Relaxed structures: Pb2ZrSnO6

Biaxial strain was applied to Pb2ZrSnO6 in the (001) plane. Positive strain is tensile. Indices refer to the conventional cell of the ordered crystal (Cm). The atoms and the rest of the lattice relaxed, so that the only stress is the imposed one.

Pb2ZrSnO6 (Cm), unstable to distortion according to a learned potential, relaxed in PBEsol (VASP):
{"group": "Cm", "cell": {"a": 8.276, "b": 8.204, "c": 4.161, "beta": 90.94}, "sites": [["O", "2a", 0.2357, 0, 0.5577], ["O", "2a", 0.2387, 0.5, 0.5495], ["O", "2a", 0.4637, 0.5, 0.0282], ["O", "2a", 0.4718, 0, 0.0251], ["O", "4b", 0.4745, 0.2515, 0.5507], ["Pb", "4b", 0.2733, 0.25, 0.9622], ["Sn", "2a", 0.4927, 0.5, 0.5183], ["Zr", "2a", 0.495, 0, 0.5092]]}

Pb2ZrSnO6 (Cm), -1.2% biaxial strain in the (001) plane, relaxed in PBEsol (VASP):
{"group": "Cm", "cell": {"a": 8.176, "b": 8.105, "c": 4.21, "beta": 90.82}, "sites": [["O", "2a", 0.2367, 0, 0.5605], ["O", "2a", 0.2394, 0.5, 0.5561], ["O", "2a", 0.4649, 0.5, 0.0297], ["O", "2a", 0.4779, 0, 0.0247], ["O", "4b", 0.4773, 0.2518, 0.5579], ["Pb", "4b", 0.2676, 0.2544, 0.9561], ["Sn", "2a", 0.4926, 0.5, 0.5141], ["Zr", "2a", 0.4917, 0, 0.5007]]}

Pb2ZrSnO6 (Cm), +1.2% biaxial strain in the (001) plane, relaxed in PBEsol (VASP):
{"group": "Cm", "cell": {"a": 8.375, "b": 8.302, "c": 4.119, "beta": 91.03}, "sites": [["O", "2a", 0.2344, 0, 0.5571], ["O", "2a", 0.2382, 0.5, 0.5452], ["O", "2a", 0.4624, 0.5, 0.0275], ["O", "2a", 0.4674, 0, 0.0255], ["O", "4b", 0.473, 0.2508, 0.5465], ["Pb", "4b", 0.2768, 0.2457, 0.9651], ["Sn", "2a", 0.4925, 0.5, 0.5209], ["Zr", "2a", 0.4986, 0, 0.5144]]}

Pb2ZrSnO6 (Cm), +2.4% biaxial strain in the (001) plane, relaxed in PBEsol (VASP):
{"group": "Cm", "cell": {"a": 8.474, "b": 8.4, "c": 4.081, "beta": 91.13}, "sites": [["O", "2a", 0.2324, 0, 0.5586], ["O", "2a", 0.2379, 0.5, 0.542], ["O", "2a", 0.4611, 0.5, 0.0274], ["O", "2a", 0.464, 0, 0.0258], ["O", "4b", 0.4722, 0.2497, 0.5445], ["Pb", "4b", 0.2791, 0.2404, 0.9654], ["Sn", "2a", 0.4919, 0.5, 0.5228], ["Zr", "2a", 0.0031, 0.5, 0.5176]]}

Pb2ZrSnO6 (Cm), +2.4% biaxial strain in the (001) plane, other dimensions held, relaxed in PBEsol (VASP):
{"group": "Cm", "cell": {"a": 8.474, "b": 8.4, "c": 4.161, "beta": 90.96}, "sites": [["O", "2a", 0.2327, 0, 0.5625], ["O", "2a", 0.2368, 0.5, 0.5469], ["O", "2a", 0.4609, 0.5, 0.0288], ["O", "2a", 0.4672, 0, 0.0273], ["O", "4b", 0.4723, 0.2502, 0.5476], ["Pb", "4b", 0.2796, 0.2436, 0.9589], ["Sn", "2a", 0.4916, 0.5, 0.5213], ["Zr", "2a", 0.4999, 0, 0.5143]]}
